Mg3ZnIn2P2N8 (P1)

This crystal was derived from Mg2GaPN4 (Pmn21) by replacing 25% of the Mg by Zn in an ordered pattern, then replacing Ga by In.

How was it computed?
HSE06: hybrid DFT (our DFT code), gave the structure
r2SCAN: meta-GGA DFT (our DFT code), relaxed for itself
PET-OMat-S: machine-learned potential, relaxed for itself

Computing times, on virtual CPUs of a shared AMD EPYC server
Method | k-points | One run
HSE06 (our DFT code) | 4×5×5 | 87 s on 4 CPUs
HSE06 (VASP) | 3×3×3 | not given
r2SCAN (our DFT code) | 4×5×5 | 2.2 min on 1 CPU
r2SCAN+D3(BJ) (VASP) | 4×5×5 | not given
TASK (VASP) | 4×5×5 | not given
r2SCANh (our DFT code) | 3×3×3 | 2.2 min on 1 CPU
HSE06+BSE (VASP) | 5×6×6 | not given
PET-OMat-S | n/a | under 1 s on 1 CPU
One run is the wall time to compute the 16-atom cell from scratch, at fixed geometry with those k-points, plus any analysis of its bands, orbitals and charges, which differs between methods. Semilocal runs correct the energies, forces and stresses of HSE06 (VASP) for a coarse k-mesh, and a single run's time leaves them out. The time of a method with +BSE in its name includes its semilocal bands and screening, but not the run whose gap it borrows.

The formation energy's elemental references include orthorhombic P.

Where are the atoms?
The crystal is triclinic (P1). Its primitive cell in extended XYZ format, in Å:
16
Lattice="6.3979 -0.0035 -0.004 -0.0033 5.6307 0.0031 -0.0034 0.0027 5.2237" pbc="T T T"
N 0.003 3.411 4.787
N 3.194 2.217 2.182
N 0.001 1.751 1.695
N 3.179 3.895 4.299
N 1.33 1.008 4.693
N 1.862 4.608 2.062
N 5.052 1.035 4.69
N 4.535 4.604 2.079
Zn 1.584 4.677 0.028
Mg 1.614 0.94 2.626
Mg 4.82 4.682 0.01
Mg 4.779 0.952 2.624
P 6.396 1.814 0.051
P 3.195 3.807 2.65
In 0.008 3.651 2.633
In 3.185 1.99 0.023

What does the calculation predict?
Property | HSE06 | r2SCAN | PET-OMat-S
Band gap (eV) | 3.17 | 2.22 | n/a
Formation energy (eV/atom) | −0.643 | −0.760 | −0.637
Volume per atom (Å³) | 11.76 | 11.80 | 12.13
Bulk modulus (GPa) | n/a | n/a | 142

In HSE06 the gap is direct; the valence edge is mainly N p; the conduction edge is mainly N s and In s. In VASP, HSE06 gives a formation energy of −0.699 eV/atom. Excitons were added by the Bethe-Salpeter equation (HSE06+BSE, in VASP), on r2SCAN bands moved rigidly to the gap of HSE06. The equation's k-mesh and limited bands can put its refractive index 5% off, or 10% near the absorption edge. HSE06's gap is often 1 to 3 eV too narrow in a wide-gap crystal, and about 1 eV in a thin film, which puts the excitons too low by as much, and an index up to 15% too high. In HSE06+BSE, the mean refractive index at 589 nm is 2.27.

What is known of its stability?
At 0 K, PBEsol in our DFT code finds no imaginary vibration at the zone centre.